Relaxed structures: SnBiSbTe4

One point defect at a time was put into SnBiSbTe4: Sb vacancy; Te-on-Sb antisite. The perfect cell has 28 atoms. Its lattice was held, and the atoms relaxed.

A neutral Te-on-Sb antisite in SnBiSbTe4 (R3m), 28-atom cell, relaxed in rev-vdW-DF2 (VASP):
{"group": "R3m", "cell": {"a": 8.812, "c": 41.659}, "sites": [["Bi", "3a", 0, 0, 0.0733], ["Bi", "9b", 0.0007, 0.5003, 0.0728], ["Sb", "9b", 0.1667, 0.3334, 0.2596], ["Sn", "3a", 0, 0, 0.5014], ["Sn", "9b", 0.1668, 0.3337, 0.8342], ["Te", "3a", 0, 0, 0.2126], ["Te", "3a", 0, 0, 0.3627], ["Te", "3a", 0, 0, 0.6328], ["Te", "3a", 0, 0, 0.7886], ["Te", "3a", 0, 0, 0.9273], ["Te", "9b", 0.0004, 0.5002, 0.3648], ["Te", "9b", 0.0005, 0.5003, 0.2129], ["Te", "9b", 0.1669, 0.3337, 0.1227], ["Te", "9b", 0.1701, 0.3403, 0.9669]]}
